Relaxed structures: WMo3Te8

In WMo3Te8, every Te atom was replaced by S or Se. Each began in the structure of WMo3Te8, and the atoms and the lattice relaxed within its symmetry.

WMo3Te8 (P-6m2), relaxed in rVV10:
{"group": "P-6m2", "cell": {"a": 3.598, "c": 28.462}, "sites": [["Mo", "1e", "2/3", "1/3", 0], ["Mo", "2h", "1/3", "2/3", 0.25], ["Te", "2h", "1/3", "2/3", 0.0641], ["Te", "2h", "1/3", "2/3", 0.4357], ["Te", "2i", "2/3", "1/3", 0.1858], ["Te", "2i", "2/3", "1/3", 0.3141], ["W", "1f", "2/3", "1/3", 0.5]]}

WMo3Se8 (P-6m2), relaxed in rVV10:
{"group": "P-6m2", "cell": {"a": 3.355, "c": 26.274}, "sites": [["Mo", "1e", "2/3", "1/3", 0], ["Mo", "2h", "1/3", "2/3", 0.2497], ["Se", "2h", "1/3", "2/3", 0.0642], ["Se", "2h", "1/3", "2/3", 0.4355], ["Se", "2i", "2/3", "1/3", 0.1855], ["Se", "2i", "2/3", "1/3", 0.314], ["W", "1f", "2/3", "1/3", 0.5]]}
